Relaxed structures: Cd4ZnS5

Films of Cd4ZnS5 were cut with (010) or (100) faces. Each has the bulk's composition, and bare surfaces. Indices refer to the conventional cell of the ordered crystal (Imm2). On the cubic axes of the simpler crystal in which Zn and Cd aren't told apart, (010) is of the type {110} and (100) is of the type {110}. The in-plane lattice was held at the bulk's, and all atoms relaxed.

The (010) surface of Cd4ZnS5 (Imm2), 10.2 Å film, relaxed in HSE06 (VASP):
10
Lattice="5.8042 0 0 0 4.0831 0 0 0 21.1045" pbc="T T F"
S 1.384 0 6.307
Cd 2.613 2.042 6.898
Cd 0.124 0 8.502
S 4.397 2.042 8.647
S 1.713 0 10.552
Zn 3.016 2.042 10.552
S 4.397 2.042 12.457
Cd 0.124 0 12.603
Cd 2.613 2.042 14.206
S 1.384 0 14.797

The (010) surface of Cd4ZnS5 (Imm2), 10.2 Å film, relaxed in PBEsol (VASP):
10
Lattice="5.7443 0 0 0 4.0403 0 0 0 21.1045" pbc="T T F"
S 1.357 0 6.319
Cd 2.568 2.02 6.972
Cd 0.139 0 8.517
S 4.361 2.02 8.677
S 1.708 0 10.552
Zn 2.984 2.02 10.552
S 4.361 2.02 12.427
Cd 0.139 0 12.587
Cd 2.568 2.02 14.132
S 1.357 0 14.785

The (010) surface of Cd4ZnS5 (Imm2), 10.2 Å film, relaxed in r2SCAN (VASP):
10
Lattice="5.7901 0 0 0 4.0713 0 0 0 21.1045" pbc="T T F"
S 1.366 0 6.298
Cd 2.594 2.036 6.925
Cd 0.136 0 8.509
S 4.388 2.036 8.662
S 1.728 0 10.552
Zn 3.016 2.036 10.552
S 4.388 2.036 12.442
Cd 0.136 0 12.596
Cd 2.594 2.036 14.179
S 1.366 0 14.806
